Relaxed structures: YCo2P2

In YCo2P2, every P atom was replaced by B, As or Sb. Each began in the structure of YCo2P2, and the atoms and the lattice relaxed within its symmetry.

YCo2P2 (I4/mmm), spin-polarized, relaxed in LDA (our DFT code):
{"group": "I4/mmm", "cell": {"a": 3.75, "c": 9.261}, "sites": [["Co", "4d", 0, 0.5, 0.25], ["P", "4e", 0, 0, 0.3734], ["Y", "2a", 0, 0, 0]]}

YCo2B2 (I4/mmm), relaxed in LDA (our DFT code):
{"group": "I4/mmm", "cell": {"a": 3.482, "c": 9.201}, "sites": [["B", "4e", 0, 0, 0.3494], ["Co", "4d", 0, 0.5, 0.25], ["Y", "2a", 0, 0, 0]]}

YCo2As2 (I4/mmm), spin-polarized, relaxed in LDA (our DFT code):
{"group": "I4/mmm", "cell": {"a": 3.892, "c": 9.796}, "sites": [["As", "4e", 0, 0, 0.3697], ["Co", "4d", 0, 0.5, 0.25], ["Y", "2a", 0, 0, 0]]}

YCo2As2 (I4/mmm), spin-polarized, relaxed in r2SCAN (our DFT code):
{"group": "I4/mmm", "cell": {"a": 3.988, "c": 9.864}, "sites": [["As", "4e", 0, 0, 0.3679], ["Co", "4d", 0, 0.5, 0.25], ["Y", "2a", 0, 0, 0]]}

YCo2Sb2 (I4/mmm), spin-polarized, relaxed in LDA (our DFT code):
{"group": "I4/mmm", "cell": {"a": 4.14, "c": 10.603}, "sites": [["Co", "4d", 0, 0.5, 0.25], ["Sb", "4e", 0, 0, 0.3675], ["Y", "2a", 0, 0, 0]]}

YCo2Sb2 (I4/mmm), spin-polarized, relaxed in r2SCAN (our DFT code):
{"group": "I4/mmm", "cell": {"a": 4.253, "c": 10.657}, "sites": [["Co", "4d", 0, 0.5, 0.25], ["Sb", "4e", 0, 0, 0.3659], ["Y", "2a", 0, 0, 0]]}

YCo2B2 (I4/mmm), held on the lattice of YCo2P2, relaxed in PBEsol (VASP):
{"group": "I4/mmm", "cell": {"a": 3.787, "c": 9.319}, "sites": [["B", "4e", 0, 0, 0.3346], ["Co", "4d", 0, 0.5, 0.25], ["Y", "2a", 0, 0, 0]]}

YCo2B2 (I4/mmm), held on the lattice of YCo2P2, relaxed in LDA (our DFT code):
{"group": "I4/mmm", "cell": {"a": 3.75, "c": 9.262}, "sites": [["B", "4e", 0, 0, 0.3341], ["Co", "4d", 0, 0.5, 0.25], ["Y", "2a", 0, 0, 0]]}

YCo2B2 (I4/mmm), held on the lattice of YCo2P2, relaxed in r2SCAN (our DFT code):
{"group": "I4/mmm", "cell": {"a": 3.836, "c": 9.348}, "sites": [["B", "4e", 0, 0, 0.3309], ["Co", "4d", 0, 0.5, 0.25], ["Y", "2a", 0, 0, 0]]}
